Relaxed structures: Ba2CoAgN

In Ba2CoAgN, every Ag atom was replaced by Li, Na, K or Cu. Each began in the structure of Ba2CoAgN, and the atoms and the lattice relaxed within its symmetry.

Ba2CoAgN (P4/mmm), relaxed in PBEsol (our DFT code):
{"group": "P4/mmm", "cell": {"a": 5.699, "c": 3.508}, "sites": [["Ag", "1c", 0.5, 0.5, 0], ["Ba", "2e", 0, 0.5, 0.5], ["Co", "1a", 0, 0, 0], ["N", "1b", 0, 0, 0.5]]}

Ba2CoAgN (P4/mmm), relaxed in LDA (VASP):
{"group": "P4/mmm", "cell": {"a": 5.626, "c": 3.478}, "sites": [["Ag", "1c", 0.5, 0.5, 0], ["Ba", "2e", 0, 0.5, 0.5], ["Co", "1a", 0, 0, 0], ["N", "1b", 0, 0, 0.5]]}

Ba2CoAgN (P4/mmm), relaxed in BEEF-vdW (VASP):
{"group": "P4/mmm", "cell": {"a": 5.849, "c": 3.593}, "sites": [["Ag", "1c", 0.5, 0.5, 0], ["Ba", "2e", 0, 0.5, 0.5], ["Co", "1a", 0, 0, 0], ["N", "1b", 0, 0, 0.5]]}

Ba2CoAgN (P4/mmm), relaxed in r2SCAN+rVV10 (our DFT code):
{"group": "P4/mmm", "cell": {"a": 5.757, "c": 3.514}, "sites": [["Ag", "1c", 0.5, 0.5, 0], ["Ba", "2e", 0, 0.5, 0.5], ["Co", "1a", 0, 0, 0], ["N", "1b", 0, 0, 0.5]]}

Ba2CoAgN (P4/mmm), relaxed in HSE06 (our DFT code):
{"group": "P4/mmm", "cell": {"a": 5.799, "c": 3.52}, "sites": [["Ag", "1c", 0.5, 0.5, 0], ["Ba", "2e", 0, 0.5, 0.5], ["Co", "1a", 0, 0, 0], ["N", "1b", 0, 0, 0.5]]}

Ba2CoLiN (P4/mmm), relaxed in PBEsol (our DFT code):
{"group": "P4/mmm", "cell": {"a": 5.739, "c": 3.524}, "sites": [["Ba", "2e", 0, 0.5, 0.5], ["Co", "1a", 0, 0, 0], ["Li", "1c", 0.5, 0.5, 0], ["N", "1b", 0, 0, 0.5]]}

Ba2CoLiN (P4/mmm), relaxed in LDA (VASP):
{"group": "P4/mmm", "cell": {"a": 5.666, "c": 3.494}, "sites": [["Ba", "2e", 0, 0.5, 0.5], ["Co", "1a", 0, 0, 0], ["Li", "1c", 0.5, 0.5, 0], ["N", "1b", 0, 0, 0.5]]}

Ba2CoLiN (P4/mmm), relaxed in BEEF-vdW (VASP):
{"group": "P4/mmm", "cell": {"a": 5.864, "c": 3.595}, "sites": [["Ba", "2e", 0, 0.5, 0.5], ["Co", "1a", 0, 0, 0], ["Li", "1c", 0.5, 0.5, 0], ["N", "1b", 0, 0, 0.5]]}

Ba2CoLiN (P4/mmm), relaxed in r2SCAN+rVV10 (our DFT code):
{"group": "P4/mmm", "cell": {"a": 5.82, "c": 3.527}, "sites": [["Ba", "2e", 0, 0.5, 0.5], ["Co", "1a", 0, 0, 0], ["Li", "1c", 0.5, 0.5, 0], ["N", "1b", 0, 0, 0.5]]}

Ba2CoLiN (P4/mmm), relaxed in HSE06 (our DFT code):
{"group": "P4/mmm", "cell": {"a": 5.834, "c": 3.523}, "sites": [["Ba", "2e", 0, 0.5, 0.5], ["Co", "1a", 0, 0, 0], ["Li", "1c", 0.5, 0.5, 0], ["N", "1b", 0, 0, 0.5]]}

Ba2CoNaN (P4/mmm), relaxed in PBEsol (our DFT code):
{"group": "P4/mmm", "cell": {"a": 5.832, "c": 3.55}, "sites": [["Ba", "2e", 0, 0.5, 0.5], ["Co", "1a", 0, 0, 0], ["N", "1b", 0, 0, 0.5], ["Na", "1c", 0.5, 0.5, 0]]}

Ba2CoNaN (P4/mmm), relaxed in LDA (VASP):
{"group": "P4/mmm", "cell": {"a": 5.743, "c": 3.519}, "sites": [["Ba", "2e", 0, 0.5, 0.5], ["Co", "1a", 0, 0, 0], ["N", "1b", 0, 0, 0.5], ["Na", "1c", 0.5, 0.5, 0]]}

Ba2CoNaN (P4/mmm), relaxed in BEEF-vdW (VASP):
{"group": "P4/mmm", "cell": {"a": 5.983, "c": 3.628}, "sites": [["Ba", "2e", 0, 0.5, 0.5], ["Co", "1a", 0, 0, 0], ["N", "1b", 0, 0, 0.5], ["Na", "1c", 0.5, 0.5, 0]]}

Ba2CoNaN (P4/mmm), relaxed in r2SCAN+rVV10 (our DFT code):
{"group": "P4/mmm", "cell": {"a": 5.903, "c": 3.552}, "sites": [["Ba", "2e", 0, 0.5, 0.5], ["Co", "1a", 0, 0, 0], ["N", "1b", 0, 0, 0.5], ["Na", "1c", 0.5, 0.5, 0]]}

Ba2CoNaN (P4/mmm), relaxed in HSE06 (our DFT code):
{"group": "P4/mmm", "cell": {"a": 5.931, "c": 3.55}, "sites": [["Ba", "2e", 0, 0.5, 0.5], ["Co", "1a", 0, 0, 0], ["N", "1b", 0, 0, 0.5], ["Na", "1c", 0.5, 0.5, 0]]}

Ba2CoKN (P4/mmm), relaxed in PBEsol (our DFT code):
{"group": "P4/mmm", "cell": {"a": 5.961, "c": 3.594}, "sites": [["Ba", "2e", 0, 0.5, 0.5], ["Co", "1a", 0, 0, 0], ["K", "1c", 0.5, 0.5, 0], ["N", "1b", 0, 0, 0.5]]}

Ba2CoKN (P4/mmm), relaxed in LDA (VASP):
{"group": "P4/mmm", "cell": {"a": 5.849, "c": 3.56}, "sites": [["Ba", "2e", 0, 0.5, 0.5], ["Co", "1a", 0, 0, 0], ["K", "1c", 0.5, 0.5, 0], ["N", "1b", 0, 0, 0.5]]}

Ba2CoKN (P4/mmm), relaxed in BEEF-vdW (VASP):
{"group": "P4/mmm", "cell": {"a": 6.148, "c": 3.686}, "sites": [["Ba", "2e", 0, 0.5, 0.5], ["Co", "1a", 0, 0, 0], ["K", "1c", 0.5, 0.5, 0], ["N", "1b", 0, 0, 0.5]]}

Ba2CoKN (P4/mmm), relaxed in r2SCAN+rVV10 (our DFT code):
{"group": "P4/mmm", "cell": {"a": 6.004, "c": 3.605}, "sites": [["Ba", "2e", 0, 0.5, 0.5], ["Co", "1a", 0, 0, 0], ["K", "1c", 0.5, 0.5, 0], ["N", "1b", 0, 0, 0.5]]}

Ba2CoKN (P4/mmm), relaxed in HSE06 (our DFT code):
{"group": "P4/mmm", "cell": {"a": 6.146, "c": 3.591}, "sites": [["Ba", "2e", 0, 0.5, 0.5], ["Co", "1a", 0, 0, 0], ["K", "1c", 0.5, 0.5, 0], ["N", "1b", 0, 0, 0.5]]}

Ba2CoCuN (P4/mmm), unstable to distortion according to a learned potential, relaxed in PBEsol (our DFT code):
{"group": "P4/mmm", "cell": {"a": 5.607, "c": 3.494}, "sites": [["Ba", "2e", 0, 0.5, 0.5], ["Co", "1a", 0, 0, 0], ["Cu", "1c", 0.5, 0.5, 0], ["N", "1b", 0, 0, 0.5]]}

Ba2CoCuN (P4/mmm), unstable to distortion according to a learned potential, relaxed in LDA (VASP):
{"group": "P4/mmm", "cell": {"a": 5.538, "c": 3.465}, "sites": [["Ba", "2e", 0, 0.5, 0.5], ["Co", "1a", 0, 0, 0], ["Cu", "1c", 0.5, 0.5, 0], ["N", "1b", 0, 0, 0.5]]}

Ba2CoCuN (P4/mmm), unstable to distortion according to a learned potential, relaxed in BEEF-vdW (VASP):
{"group": "P4/mmm", "cell": {"a": 5.752, "c": 3.575}, "sites": [["Ba", "2e", 0, 0.5, 0.5], ["Co", "1a", 0, 0, 0], ["Cu", "1c", 0.5, 0.5, 0], ["N", "1b", 0, 0, 0.5]]}

Ba2CoCuN (P4/mmm), unstable to distortion according to a learned potential, relaxed in r2SCAN+rVV10 (our DFT code):
{"group": "P4/mmm", "cell": {"a": 5.669, "c": 3.5}, "sites": [["Ba", "2e", 0, 0.5, 0.5], ["Co", "1a", 0, 0, 0], ["Cu", "1c", 0.5, 0.5, 0], ["N", "1b", 0, 0, 0.5]]}

Ba2CoCuN (P4/mmm), unstable to distortion according to a learned potential, relaxed in HSE06 (our DFT code):
{"group": "P4/mmm", "cell": {"a": 5.706, "c": 3.508}, "sites": [["Ba", "2e", 0, 0.5, 0.5], ["Co", "1a", 0, 0, 0], ["Cu", "1c", 0.5, 0.5, 0], ["N", "1b", 0, 0, 0.5]]}

Ba2CoLiN (P4/mmm), held on the lattice of Ba2CoAgN, spin-polarized, relaxed in r2SCAN (our DFT code):
{"group": "P4/mmm", "cell": {"a": 5.799, "c": 3.526}, "sites": [["Ba", "2e", 0, 0.5, 0.5], ["Co", "1a", 0, 0, 0], ["Li", "1c", 0.5, 0.5, 0], ["N", "1b", 0, 0, 0.5]]}

Ba2CoLiN (P4/mmm), held on the lattice of Ba2CoAgN, spin-polarized, relaxed in PBEsol (our DFT code):
{"group": "P4/mmm", "cell": {"a": 5.699, "c": 3.508}, "sites": [["Ba", "2e", 0, 0.5, 0.5], ["Co", "1a", 0, 0, 0], ["Li", "1c", 0.5, 0.5, 0], ["N", "1b", 0, 0, 0.5]]}

Ba2CoLiN (P4/mmm), held on the lattice of Ba2CoAgN, spin-polarized, relaxed in LDA (VASP):
{"group": "P4/mmm", "cell": {"a": 5.626, "c": 3.478}, "sites": [["Ba", "2e", 0, 0.5, 0.5], ["Co", "1a", 0, 0, 0], ["Li", "1c", 0.5, 0.5, 0], ["N", "1b", 0, 0, 0.5]]}

Ba2CoLiN (P4/mmm), held on the lattice of Ba2CoAgN, spin-polarized, relaxed in BEEF-vdW (VASP):
{"group": "P4/mmm", "cell": {"a": 5.849, "c": 3.593}, "sites": [["Ba", "2e", 0, 0.5, 0.5], ["Co", "1a", 0, 0, 0], ["Li", "1c", 0.5, 0.5, 0], ["N", "1b", 0, 0, 0.5]]}

Ba2CoLiN (P4/mmm), held on the lattice of Ba2CoAgN, spin-polarized, relaxed in r2SCAN+rVV10 (our DFT code):
{"group": "P4/mmm", "cell": {"a": 5.757, "c": 3.514}, "sites": [["Ba", "2e", 0, 0.5, 0.5], ["Co", "1a", 0, 0, 0], ["Li", "1c", 0.5, 0.5, 0], ["N", "1b", 0, 0, 0.5]]}

Ba2CoLiN (P4/mmm), held on the lattice of Ba2CoAgN, spin-polarized, relaxed in HSE06 (our DFT code):
{"group": "P4/mmm", "cell": {"a": 5.799, "c": 3.52}, "sites": [["Ba", "2e", 0, 0.5, 0.5], ["Co", "1a", 0, 0, 0], ["Li", "1c", 0.5, 0.5, 0], ["N", "1b", 0, 0, 0.5]]}
